Relaxed structures: PdMn

In PdMn, one Mn atom in 16 was replaced by Co, Zn or Pt. All runs used one cell of 32 atoms, in which the atoms and the lattice relaxed.

Co substituting for Mn in PdMn (Pm-3m), 1 in 16, spin-polarized, relaxed in PBE (VASP):
{"group": "Fm-3m", "cell": {"a": 12.396}, "sites": [["Co", "4a", 0, 0, 0], ["Mn", "4b", 0, 0, 0.5], ["Mn", "8c", 0.25, 0.25, 0.25], ["Mn", "24d", 0, 0.25, 0.25], ["Mn", "24e", 0, 0, 0.2491], ["Pd", "32f", 0.1239, 0.1239, 0.1239], ["Pd", "32f", 0.1251, 0.1251, 0.3749]]}

Zn substituting for Mn in PdMn (Pm-3m), 1 in 16, spin-polarized, relaxed in PBE (VASP):
{"group": "Fm-3m", "cell": {"a": 12.417}, "sites": [["Mn", "4b", 0, 0, 0.5], ["Mn", "8c", 0.25, 0.25, 0.25], ["Mn", "24d", 0, 0.25, 0.25], ["Mn", "24e", 0, 0, 0.2517], ["Pd", "32f", 0.1237, 0.1237, 0.1237], ["Pd", "32f", 0.1252, 0.1252, 0.3748], ["Zn", "4a", 0, 0, 0]]}

Pt substituting for Mn in PdMn (Pm-3m), 1 in 16, spin-polarized, relaxed in PBE (VASP):
{"group": "Fm-3m", "cell": {"a": 12.439}, "sites": [["Mn", "4b", 0, 0, 0.5], ["Mn", "8c", 0.25, 0.25, 0.25], ["Mn", "24d", 0, 0.25, 0.25], ["Mn", "24e", 0, 0, 0.2452], ["Pd", "32f", 0.1242, 0.1242, 0.3758], ["Pd", "32f", 0.1279, 0.1279, 0.1279], ["Pt", "4a", 0, 0, 0]]}
